Relaxed structures: LaScAl4

The amount of Zr in LaScAl4 was varied, by putting it in place of one La atom in cells of 48 and 24 atoms. In each cell the atoms and the lattice relaxed.

LaScAl4 (F-43m), relaxed in LAK (VASP):
{"group": "F-43m", "cell": {"a": 7.922}, "sites": [["Al", "16e", 0.1246, 0.1246, 0.6246], ["La", "4a", 0, 0, 0], ["Sc", "4c", 0.25, 0.25, 0.25]]}

LaScAl4 (F-43m), relaxed in TM (VASP):
{"group": "F-43m", "cell": {"a": 7.828}, "sites": [["Al", "16e", 0.1248, 0.1248, 0.6248], ["La", "4a", 0, 0, 0], ["Sc", "4c", 0.25, 0.25, 0.25]]}

Zr substituting for La in LaScAl4 (F-43m), 12.5% Zr, relaxed in r2SCAN (VASP):
{"group": "F-43m", "cell": {"a": 15.662}, "sites": [["Al", "16e", 0.1867, 0.1867, 0.8133], ["Al", "16e", 0.1875, 0.1875, 0.3125], ["Al", "48h", 0.0603, 0.0603, 0.8175], ["Al", "48h", 0.062, 0.062, 0.3111], ["La", "4b", 0, 0, 0.5], ["La", "24g", 0.0008, 0.25, 0.75], ["Sc", "16e", 0.1217, 0.1217, 0.1217], ["Sc", "16e", 0.1246, 0.1246, 0.6246], ["Zr", "4a", 0, 0, 0]]}

Zr substituting for La in LaScAl4 (F-43m), 12.5% Zr, relaxed in PBEsol (VASP):
{"group": "F-43m", "cell": {"a": 15.577}, "sites": [["Al", "16e", 0.1867, 0.1867, 0.8133], ["Al", "16e", 0.1875, 0.1875, 0.3125], ["Al", "48h", 0.0604, 0.0604, 0.8172], ["Al", "48h", 0.0621, 0.0621, 0.3113], ["La", "4b", 0, 0, 0.5], ["La", "24g", 0.0006, 0.25, 0.75], ["Sc", "16e", 0.1219, 0.1219, 0.1219], ["Sc", "16e", 0.1247, 0.1247, 0.6247], ["Zr", "4a", 0, 0, 0]]}

Zr substituting for La in LaScAl4 (F-43m), 25% Zr, relaxed in r2SCAN (VASP):
{"group": "P-43m", "cell": {"a": 7.789}, "sites": [["Al", "4e", 0.3736, 0.3736, 0.6264], ["Al", "12i", 0.121, 0.121, 0.6314], ["La", "3c", 0, 0.5, 0.5], ["Sc", "4e", 0.2433, 0.2433, 0.2433], ["Zr", "1a", 0, 0, 0]]}

Zr substituting for La in LaScAl4 (F-43m), 25% Zr, relaxed in PBEsol (VASP):
{"group": "P-43m", "cell": {"a": 7.749}, "sites": [["Al", "4e", 0.3736, 0.3736, 0.6264], ["Al", "12i", 0.1212, 0.1212, 0.6312], ["La", "3c", 0, 0.5, 0.5], ["Sc", "4e", 0.2435, 0.2435, 0.2435], ["Zr", "1a", 0, 0, 0]]}

Zr substituting for La in LaScAl4 (F-43m), 25% Zr, relaxed in LAK (VASP):
{"group": "P-43m", "cell": {"a": 7.832}, "sites": [["Al", "4e", 0.3738, 0.3738, 0.6262], ["Al", "12i", 0.1209, 0.1209, 0.6315], ["La", "3c", 0, 0.5, 0.5], ["Sc", "4e", 0.2433, 0.2433, 0.2433], ["Zr", "1a", 0, 0, 0]]}

Zr substituting for La in LaScAl4 (F-43m), 25% Zr, relaxed in TM (VASP):
{"group": "P-43m", "cell": {"a": 7.745}, "sites": [["Al", "4e", 0.3737, 0.3737, 0.6263], ["Al", "12i", 0.1212, 0.1212, 0.6312], ["La", "3c", 0, 0.5, 0.5], ["Sc", "4e", 0.2437, 0.2437, 0.2437], ["Zr", "1a", 0, 0, 0]]}
